Relaxed structures: InVO4

In InVO4, one In atom in 8 was replaced by Se or Ru. All runs used one cell of 48 atoms, in which the atoms and the lattice relaxed.

InVO4 (P2/c), relaxed in CAM-B3LYP:
{"group": "P2/c", "cell": {"a": 4.717, "b": 5.648, "c": 4.924, "beta": 91.89}, "sites": [["In", "2e", 0, 0.2032, 0.75], ["O", "4g", 0.2538, 0.1267, 0.1109], ["O", "4g", 0.2907, 0.401, 0.5432], ["V", "2f", 0.5, 0.3169, 0.25]]}

Se substituting for In in InVO4 (P2/c), 1 in 8, spin-polarized, relaxed in PBEsol:
48
Lattice="4.5531 5.7487 5.0203 -4.4978 5.6718 -4.9821 -4.8415 5.7032 4.92" pbc="T T T"
O -3.532 7.995 -2.218
O -3.323 4.808 -2.018
Se -4.726 6.932 -1.471
V -6.941 9.571 -1.377
V -2.176 3.841 -1.245
V -2.222 9.577 -1.137
O -5.813 7.952 -0.579
O -5.811 10.653 -0.588
O -1.1 4.985 -0.544
O -1.104 10.718 -0.484
O -1.376 2.275 -0.264
O -1.315 8.019 -0.273
O -3.255 9.126 0.303
O -3.399 6.377 0.635
V -2.354 7.514 1.23
In -4.711 10.305 1.229
In 0.063 4.622 1.261
In 0.083 10.302 1.251
O -1.108 6.449 1.898
O -5.938 12.13 1.917
O -1.527 3.549 2.11
O -1.112 12.286 2.078
O -6.004 9.02 2.227
O -1.334 9.154 2.261
O -3.326 7.979 2.716
O -3.418 13.787 2.725
O 1.332 7.908 2.751
O -3.673 4.996 3.036
O -3.572 10.708 3.003
O 1.106 4.994 3.1
In -0.109 6.75 3.737
In -4.789 6.855 3.663
V -2.424 9.568 3.655
In -4.768 12.516 3.686
O -1.371 10.581 4.492
O -1.498 7.941 4.721
O -3.519 9.044 5.152
O 1.185 9.138 5.223
O -3.276 14.764 5.227
O -3.685 6.398 5.485
O -3.589 12.133 5.46
O 0.999 6.465 5.587
V -2.542 7.574 6.108
V 2.041 7.72 6.187
In -0.214 10.357 6.239
V -2.561 13.279 6.267
O -1.316 12.169 6.858
O -1.714 9.095 7.214

Se substituting for In in InVO4 (P2/c), 1 in 8, spin-polarized, relaxed in r2SCAN+rVV10:
48
Lattice="4.556 5.7264 5.0235 -4.4837 5.6294 -4.9772 -4.8454 5.6672 4.9399" pbc="T T T"
O -3.545 7.961 -2.243
O -3.273 4.773 -2.038
Se -4.713 6.893 -1.477
V -6.955 9.49 -1.387
V -2.143 3.83 -1.23
V -2.196 9.523 -1.125
O -5.791 7.897 -0.591
O -5.82 10.562 -0.571
O -1.079 4.979 -0.526
O -1.097 10.667 -0.464
O -1.355 2.264 -0.277
O -1.293 7.967 -0.262
O -3.242 9.056 0.308
O -3.354 6.301 0.676
V -2.337 7.458 1.248
In -4.699 10.227 1.233
In 0.068 4.587 1.283
In 0.088 10.261 1.274
O -1.074 6.411 1.923
O -5.962 12.061 1.954
O -1.554 3.546 2.104
O -1.066 12.188 2.112
O -5.976 8.963 2.262
O -1.308 9.108 2.294
O 1.339 7.834 2.742
O -3.31 7.928 2.728
O -3.438 13.735 2.787
O -3.566 10.648 3.013
O -3.687 4.989 3.062
O 1.105 4.971 3.116
In -4.793 6.831 3.659
V -2.411 9.526 3.67
In -4.75 12.444 3.701
In -0.111 6.708 3.767
O -1.376 10.524 4.527
O -1.501 7.892 4.752
O -3.522 9.004 5.17
O 1.175 9.098 5.198
O -3.27 14.68 5.276
O -3.69 6.365 5.49
O -3.567 12.05 5.477
O 0.954 6.411 5.609
V -2.557 7.523 6.12
V 2.029 7.678 6.162
In -0.2 10.285 6.261
V -2.575 13.196 6.289
O -1.304 12.103 6.867
O -1.714 9.065 7.243

Ru substituting for In in InVO4 (P2/c), 1 in 8, spin-polarized, relaxed in r2SCAN:
{"group": "C2", "cell": {"a": 13.301, "b": 11.224, "c": 9.432, "beta": 132.24}, "sites": [["In", "2a", 0, 0.9943, 0], ["In", "2b", 0, 0.49, 0.5], ["In", "2b", 0, 0.9646, 0.5], ["In", "4c", 0.2488, 0.7465, 0.7427], ["In", "4c", 0.2497, 0.2884, 0.749], ["O", "4c", 0.0638, 0.3143, 0.6912], ["O", "4c", 0.0646, 0.8138, 0.1908], ["O", "4c", 0.0745, 0.3168, 0.1949], ["O", "4c", 0.0813, 0.8151, 0.705], ["O", "4c", 0.083, 0.5634, 0.2172], ["O", "4c", 0.091, 0.0749, 0.7365], ["O", "4c", 0.1217, 0.5855, 0.7555], ["O", "4c", 0.1225, 0.0842, 0.2628], ["O", "4c", 0.1292, 0.668, 0.4747], ["O", "4c", 0.1304, 0.1709, 0.9877], ["O", "4c", 0.1598, 0.1738, 0.5166], ["O", "4c", 0.162, 0.6794, 0.0136], ["O", "4c", 0.1689, 0.4474, 0.0425], ["O", "4c", 0.1733, 0.4363, 0.5447], ["O", "4c", 0.174, 0.9364, 0.0473], ["O", "4c", 0.1843, 0.9338, 0.5594], ["Ru", "2a", 0, 0.4497, 0], ["V", "4c", 0.0086, 0.2144, 0.2632], ["V", "4c", 0.0141, 0.7186, 0.7693], ["V", "4c", 0.2366, 0.5332, 0.4734], ["V", "4c", 0.243, 0.0358, 0.9869]]}

Ru substituting for In in InVO4 (P2/c), 1 in 8, spin-polarized, relaxed in PBEsol:
{"group": "C2", "cell": {"a": 13.249, "b": 11.218, "c": 9.421, "beta": 132.13}, "sites": [["In", "2a", 0, 0.9968, 0], ["In", "2b", 0, 0.4928, 0.5], ["In", "2b", 0, 0.9625, 0.5], ["In", "4c", 0.2492, 0.7418, 0.742], ["In", "4c", 0.2494, 0.29, 0.7485], ["O", "4c", 0.0626, 0.3144, 0.6897], ["O", "4c", 0.0637, 0.8136, 0.1898], ["O", "4c", 0.0734, 0.3176, 0.1926], ["O", "4c", 0.0808, 0.5626, 0.2136], ["O", "4c", 0.0834, 0.8152, 0.7069], ["O", "4c", 0.0885, 0.0752, 0.734], ["O", "4c", 0.1241, 0.5869, 0.7573], ["O", "4c", 0.1249, 0.086, 0.2646], ["O", "4c", 0.1264, 0.6665, 0.4711], ["O", "4c", 0.129, 0.1692, 0.9855], ["O", "4c", 0.1623, 0.1734, 0.5184], ["O", "4c", 0.1645, 0.6795, 0.0158], ["O", "4c", 0.1664, 0.4496, 0.0409], ["O", "4c", 0.1724, 0.4363, 0.5433], ["O", "4c", 0.1733, 0.936, 0.0463], ["O", "4c", 0.1852, 0.9332, 0.5604], ["Ru", "2a", 0, 0.4486, 0], ["V", "4c", 0.01, 0.2139, 0.2654], ["V", "4c", 0.0164, 0.7185, 0.7721], ["V", "4c", 0.2347, 0.5337, 0.4696], ["V", "4c", 0.2411, 0.0364, 0.9839]]}

Ru substituting for In in InVO4 (P2/c), 1 in 8, spin-polarized, relaxed in r2SCAN+rVV10:
{"group": "C2", "cell": {"a": 13.281, "b": 11.15, "c": 9.406, "beta": 132.24}, "sites": [["In", "2a", 0, 0.9928, 0], ["In", "2b", 0, 0.4884, 0.5], ["In", "2b", 0, 0.966, 0.5], ["In", "4c", 0.2483, 0.751, 0.7429], ["In", "4c", 0.2494, 0.2871, 0.7491], ["O", "4c", 0.0639, 0.3156, 0.6911], ["O", "4c", 0.0652, 0.815, 0.1905], ["O", "4c", 0.0735, 0.3173, 0.1944], ["O", "4c", 0.0794, 0.8156, 0.704], ["O", "4c", 0.083, 0.5647, 0.2175], ["O", "4c", 0.0922, 0.076, 0.7376], ["O", "4c", 0.1203, 0.5851, 0.7545], ["O", "4c", 0.1209, 0.0836, 0.2622], ["O", "4c", 0.1314, 0.6682, 0.4772], ["O", "4c", 0.1317, 0.1709, 0.9899], ["O", "4c", 0.1585, 0.1727, 0.5164], ["O", "4c", 0.1609, 0.6785, 0.013], ["O", "4c", 0.1697, 0.4454, 0.0444], ["O", "4c", 0.1742, 0.4356, 0.5453], ["O", "4c", 0.1746, 0.9357, 0.0476], ["O", "4c", 0.1848, 0.9324, 0.5612], ["Ru", "2a", 0, 0.4503, 0], ["V", "4c", 0.0077, 0.2142, 0.2622], ["V", "4c", 0.0123, 0.718, 0.7684], ["V", "4c", 0.2377, 0.5331, 0.4752], ["V", "4c", 0.2441, 0.0354, 0.9887]]}

Ru substituting for In in InVO4 (P2/c), 1 in 8, spin-polarized, relaxed in HSE06:
{"group": "C2", "cell": {"a": 13.162, "b": 11.4, "c": 9.425, "beta": 131.99}, "sites": [["In", "2a", 0, 0.0129, 0], ["In", "2b", 0, 0.5106, 0.5], ["In", "2b", 0, 0.9588, 0.5], ["In", "4c", 0.2491, 0.2303, 0.2543], ["In", "4c", 0.2494, 0.7945, 0.2504], ["O", "4c", 0.0643, 0.8061, 0.1968], ["O", "4c", 0.065, 0.3072, 0.6976], ["O", "4c", 0.0806, 0.3154, 0.1995], ["O", "4c", 0.0818, 0.5603, 0.2168], ["O", "4c", 0.0859, 0.0715, 0.7309], ["O", "4c", 0.0888, 0.8139, 0.7101], ["O", "4c", 0.1152, 0.6642, 0.4683], ["O", "4c", 0.1171, 0.1656, 0.9771], ["O", "4c", 0.1331, 0.5875, 0.7674], ["O", "4c", 0.1343, 0.0867, 0.2721], ["O", "4c", 0.1655, 0.438, 0.5389], ["O", "4c", 0.1663, 0.1788, 0.5195], ["O", "4c", 0.1676, 0.9381, 0.0422], ["O", "4c", 0.1682, 0.6817, 0.0185], ["O", "4c", 0.1712, 0.4516, 0.0408], ["O", "4c", 0.1822, 0.9408, 0.5489], ["Ru", "2a", 0, 0.447, 0], ["V", "4c", 0.0164, 0.2156, 0.2717], ["V", "4c", 0.0224, 0.7187, 0.7757], ["V", "4c", 0.2288, 0.5333, 0.4653], ["V", "4c", 0.2351, 0.0355, 0.9762]]}

Ru substituting for In in InVO4 (P2/c), 1 in 8, spin-polarized, relaxed in CAM-B3LYP:
{"group": "C2", "cell": {"a": 13.181, "b": 11.469, "c": 9.424, "beta": 132.07}, "sites": [["In", "2a", 0, 0.0158, 0], ["In", "2b", 0, 0.5135, 0.5], ["In", "2b", 0, 0.9576, 0.5], ["In", "4c", 0.2489, 0.2289, 0.2536], ["In", "4c", 0.249, 0.7953, 0.2501], ["O", "4c", 0.0646, 0.8044, 0.1989], ["O", "4c", 0.0658, 0.3055, 0.6999], ["O", "4c", 0.0826, 0.56, 0.2188], ["O", "4c", 0.0827, 0.3149, 0.2021], ["O", "4c", 0.0858, 0.0701, 0.7306], ["O", "4c", 0.0894, 0.8133, 0.7103], ["O", "4c", 0.1141, 0.6641, 0.4688], ["O", "4c", 0.1158, 0.1656, 0.9762], ["O", "4c", 0.1338, 0.5873, 0.7689], ["O", "4c", 0.1352, 0.0867, 0.2727], ["O", "4c", 0.1641, 0.4383, 0.5386], ["O", "4c", 0.1661, 0.1803, 0.5194], ["O", "4c", 0.1662, 0.9388, 0.0414], ["O", "4c", 0.1681, 0.6823, 0.0191], ["O", "4c", 0.1734, 0.4516, 0.0411], ["O", "4c", 0.1816, 0.9427, 0.5464], ["Ru", "2a", 0, 0.4468, 0], ["V", "4c", 0.0176, 0.2166, 0.2728], ["V", "4c", 0.0231, 0.7189, 0.7761], ["V", "4c", 0.2281, 0.5328, 0.4658], ["V", "4c", 0.2338, 0.0348, 0.9749]]}
